Relaxed structures: PtPd3

One point defect at a time was put into PtPd3: Pd vacancy (site 1 of 2); C interstitial; H interstitial. The perfect cell has 32 atoms. Its lattice was held, and the atoms relaxed.

A neutral Pd vacancy (site 1 of 2) in PtPd3 (I4/mmm), 32-atom cell, relaxed in r2SCAN:
{"group": "I4/mmm", "cell": {"a": 7.843, "c": 15.581}, "sites": [["Pd", "2b", 0, 0, 0.5], ["Pd", "4c", 0, 0.5, 0], ["Pd", "8f", 0.25, 0.25, 0.25], ["Pd", "16n", 0, 0.2447, 0.1219], ["Pd", "16n", 0, 0.2519, 0.3759], ["Pt", "4d", 0, 0.5, 0.25], ["Pt", "4e", 0, 0, 0.2505], ["Pt", "8h", 0.2465, 0.2465, 0]]}

A neutral Pd vacancy (site 1 of 2) in PtPd3 (I4/mmm), 32-atom cell, relaxed in PBEsol:
{"group": "I4/mmm", "cell": {"a": 7.775, "c": 15.494}, "sites": [["Pd", "2b", 0, 0, 0.5], ["Pd", "4c", 0, 0.5, 0], ["Pd", "8f", 0.25, 0.25, 0.25], ["Pd", "16n", 0, 0.245, 0.1221], ["Pd", "16n", 0, 0.2518, 0.3757], ["Pt", "4d", 0, 0.5, 0.25], ["Pt", "4e", 0, 0, 0.2502], ["Pt", "8h", 0.2469, 0.2469, 0]]}

A neutral C interstitial in PtPd3 (I4/mmm), 32-atom cell, relaxed in r2SCAN:
{"group": "I4mm", "cell": {"a": 7.843, "c": 15.581}, "sites": [["C", "2a", 0, 0, 0.3695], ["Pd", "2a", 0, 0, 0.502], ["Pd", "2a", 0, 0, 0], ["Pd", "4b", 0, 0.5, 0.001], ["Pd", "8c", 0.2475, 0.2475, 0.7488], ["Pd", "8d", 0, 0.2489, 0.8752], ["Pd", "8d", 0, 0.2498, 0.625], ["Pd", "8d", 0, 0.2519, 0.1249], ["Pd", "8d", 0, 0.2566, 0.3761], ["Pt", "2a", 0, 0, 0.2441], ["Pt", "2a", 0, 0, 0.7503], ["Pt", "4b", 0, 0.5, 0.2495], ["Pt", "8c", 0.2466, 0.2466, 0.002]]}

A neutral C interstitial in PtPd3 (I4/mmm), 32-atom cell, relaxed in PBEsol:
{"group": "I4mm", "cell": {"a": 7.775, "c": 15.494}, "sites": [["C", "2a", 0, 0, 0.3706], ["Pd", "2a", 0, 0, 0.0003], ["Pd", "2a", 0, 0, 0.5021], ["Pd", "4b", 0, 0.5, 0.0011], ["Pd", "8c", 0.2476, 0.2476, 0.7489], ["Pd", "8d", 0, 0.2484, 0.8752], ["Pd", "8d", 0, 0.2499, 0.6249], ["Pd", "8d", 0, 0.2519, 0.125], ["Pd", "8d", 0, 0.2574, 0.3759], ["Pt", "2a", 0, 0, 0.2443], ["Pt", "2a", 0, 0, 0.7501], ["Pt", "4b", 0, 0.5, 0.2494], ["Pt", "8c", 0.2469, 0.2469, 0.0018]]}

A neutral H interstitial in PtPd3 (I4/mmm), 32-atom cell, relaxed in r2SCAN:
{"group": "I4mm", "cell": {"a": 7.843, "c": 15.581}, "sites": [["H", "2a", 0, 0, 0.3601], ["Pd", "2a", 0, 0, 0.0005], ["Pd", "2a", 0, 0, 0.5015], ["Pd", "4b", 0, 0.5, 0.0008], ["Pd", "8c", 0.2493, 0.2493, 0.75], ["Pd", "8d", 0, 0.2493, 0.8754], ["Pd", "8d", 0, 0.2499, 0.6254], ["Pd", "8d", 0, 0.2508, 0.1251], ["Pd", "8d", 0, 0.2537, 0.3763], ["Pt", "2a", 0, 0, 0.2475], ["Pt", "2a", 0, 0, 0.7504], ["Pt", "4b", 0, 0.5, 0.2501], ["Pt", "8c", 0.249, 0.249, 0.001]]}

A neutral H interstitial in PtPd3 (I4/mmm), 32-atom cell, relaxed in PBEsol:
{"group": "I4mm", "cell": {"a": 7.775, "c": 15.494}, "sites": [["H", "2a", 0, 0, 0.3668], ["Pd", "2a", 0, 0, 0.0005], ["Pd", "2a", 0, 0, 0.5012], ["Pd", "4b", 0, 0.5, 0.0006], ["Pd", "8c", 0.2492, 0.2492, 0.7498], ["Pd", "8d", 0, 0.2492, 0.8753], ["Pd", "8d", 0, 0.25, 0.6251], ["Pd", "8d", 0, 0.2507, 0.1251], ["Pd", "8d", 0, 0.2538, 0.3757], ["Pt", "2a", 0, 0, 0.2478], ["Pt", "2a", 0, 0, 0.7501], ["Pt", "4b", 0, 0.5, 0.2499], ["Pt", "8c", 0.249, 0.249, 0.0008]]}
